Relaxed structures: Ba2SnTe3

In Ba2SnTe3, every Sn atom was replaced by Ge or Pb. Each began in the structure of Ba2SnTe3, and the atoms and the lattice relaxed within its symmetry.

Ba2SnTe3 (P-3m1), relaxed in PBEsol (GPAW):
{"group": "P-3m1", "cell": {"a": 4.762, "c": 11.731}, "sites": [["Ba", "2d", "1/3", "2/3", 0.3233], ["Sn", "1a", 0, 0, 0], ["Te", "1b", 0, 0, 0.5], ["Te", "2d", "1/3", "2/3", 0.8543]]}

Ba2SnTe3 (P-3m1), relaxed in mBEEF (VASP):
{"group": "P-3m1", "cell": {"a": 4.863, "c": 11.871}, "sites": [["Ba", "2d", "1/3", "2/3", 0.3229], ["Sn", "1a", 0, 0, 0], ["Te", "1b", 0, 0, 0.5], ["Te", "2d", "1/3", "2/3", 0.8544]]}

Ba2SnTe3 (P-3m1), relaxed in LDA (SIESTA):
{"group": "P-3m1", "cell": {"a": 4.709, "c": 11.587}, "sites": [["Ba", "2d", "1/3", "2/3", 0.3239], ["Sn", "1a", 0, 0, 0], ["Te", "1b", 0, 0, 0.5], ["Te", "2d", "1/3", "2/3", 0.8524]]}

Ba2GeTe3 (P-3m1), unstable to distortion according to a learned potential, relaxed in HSE06 (VASP):
{"group": "P-3m1", "cell": {"a": 4.727, "c": 11.66}, "sites": [["Ba", "2d", "1/3", "2/3", 0.3177], ["Ge", "1a", 0, 0, 0], ["Te", "1b", 0, 0, 0.5], ["Te", "2d", "1/3", "2/3", 0.867]]}

Ba2GeTe3 (P-3m1), unstable to distortion according to a learned potential, relaxed in PBEsol (GPAW):
{"group": "P-3m1", "cell": {"a": 4.664, "c": 11.568}, "sites": [["Ba", "2d", "1/3", "2/3", 0.3172], ["Ge", "1a", 0, 0, 0], ["Te", "1b", 0, 0, 0.5], ["Te", "2d", "1/3", "2/3", 0.8681]]}

Ba2GeTe3 (P-3m1), unstable to distortion according to a learned potential, relaxed in r2SCAN (VASP):
{"group": "P-3m1", "cell": {"a": 4.746, "c": 11.703}, "sites": [["Ba", "2d", "1/3", "2/3", 0.3177], ["Ge", "1a", 0, 0, 0], ["Te", "1b", 0, 0, 0.5], ["Te", "2d", "1/3", "2/3", 0.8662]]}

Ba2GeTe3 (P-3m1), unstable to distortion according to a learned potential, relaxed in mBEEF (VASP):
{"group": "P-3m1", "cell": {"a": 4.778, "c": 11.642}, "sites": [["Ba", "2d", "1/3", "2/3", 0.3168], ["Ge", "1a", 0, 0, 0], ["Te", "1b", 0, 0, 0.5], ["Te", "2d", "1/3", "2/3", 0.868]]}

Ba2GeTe3 (P-3m1), unstable to distortion according to a learned potential, relaxed in LDA (SIESTA):
{"group": "P-3m1", "cell": {"a": 4.621, "c": 11.428}, "sites": [["Ba", "2d", "1/3", "2/3", 0.318], ["Ge", "1a", 0, 0, 0], ["Te", "1b", 0, 0, 0.5], ["Te", "2d", "1/3", "2/3", 0.8657]]}

Ba2PbTe3 (P-3m1), relaxed in PBEsol (GPAW):
{"group": "P-3m1", "cell": {"a": 4.801, "c": 11.748}, "sites": [["Ba", "2d", "1/3", "2/3", 0.3248], ["Pb", "1a", 0, 0, 0], ["Te", "1b", 0, 0, 0.5], ["Te", "2d", "1/3", "2/3", 0.8499]]}

Ba2PbTe3 (P-3m1), relaxed in r2SCAN (VASP):
{"group": "P-3m1", "cell": {"a": 4.878, "c": 11.916}, "sites": [["Ba", "2d", "1/3", "2/3", 0.3251], ["Pb", "1a", 0, 0, 0], ["Te", "1b", 0, 0, 0.5], ["Te", "2d", "1/3", "2/3", 0.849]]}

Ba2PbTe3 (P-3m1), relaxed in mBEEF (VASP):
{"group": "P-3m1", "cell": {"a": 4.896, "c": 11.936}, "sites": [["Ba", "2d", "1/3", "2/3", 0.3246], ["Pb", "1a", 0, 0, 0], ["Te", "1b", 0, 0, 0.5], ["Te", "2d", "1/3", "2/3", 0.85]]}

Ba2PbTe3 (P-3m1), relaxed in LDA (SIESTA):
{"group": "P-3m1", "cell": {"a": 4.743, "c": 11.595}, "sites": [["Ba", "2d", "1/3", "2/3", 0.3252], ["Pb", "1a", 0, 0, 0], ["Te", "1b", 0, 0, 0.5], ["Te", "2d", "1/3", "2/3", 0.8483]]}

Ba2GeTe3 (P-3m1), held on the lattice of Ba2SnTe3, relaxed in HSE06 (VASP):
{"group": "P-3m1", "cell": {"a": 4.826, "c": 11.835}, "sites": [["Ba", "2d", "1/3", "2/3", 0.3178], ["Ge", "1a", 0, 0, 0], ["Te", "1b", 0, 0, 0.5], ["Te", "2d", "1/3", "2/3", 0.8667]]}

Ba2GeTe3 (P-3m1), held on the lattice of Ba2SnTe3, relaxed in PBEsol (GPAW):
{"group": "P-3m1", "cell": {"a": 4.762, "c": 11.731}, "sites": [["Ba", "2d", "1/3", "2/3", 0.3173], ["Ge", "1a", 0, 0, 0], ["Te", "1b", 0, 0, 0.5], ["Te", "2d", "1/3", "2/3", 0.8679]]}

Ba2GeTe3 (P-3m1), held on the lattice of Ba2SnTe3, relaxed in r2SCAN (VASP):
{"group": "P-3m1", "cell": {"a": 4.842, "c": 11.878}, "sites": [["Ba", "2d", "1/3", "2/3", 0.3179], ["Ge", "1a", 0, 0, 0], ["Te", "1b", 0, 0, 0.5], ["Te", "2d", "1/3", "2/3", 0.8658]]}

Ba2GeTe3 (P-3m1), held on the lattice of Ba2SnTe3, relaxed in mBEEF (VASP):
{"group": "P-3m1", "cell": {"a": 4.863, "c": 11.87}, "sites": [["Ba", "2d", "1/3", "2/3", 0.3173], ["Ge", "1a", 0, 0, 0], ["Te", "1b", 0, 0, 0.5], ["Te", "2d", "1/3", "2/3", 0.867]]}

Ba2GeTe3 (P-3m1), held on the lattice of Ba2SnTe3, relaxed in LDA (SIESTA):
{"group": "P-3m1", "cell": {"a": 4.71, "c": 11.587}, "sites": [["Ba", "2d", "1/3", "2/3", 0.3181], ["Ge", "1a", 0, 0, 0], ["Te", "1b", 0, 0, 0.5], ["Te", "2d", "1/3", "2/3", 0.8656]]}
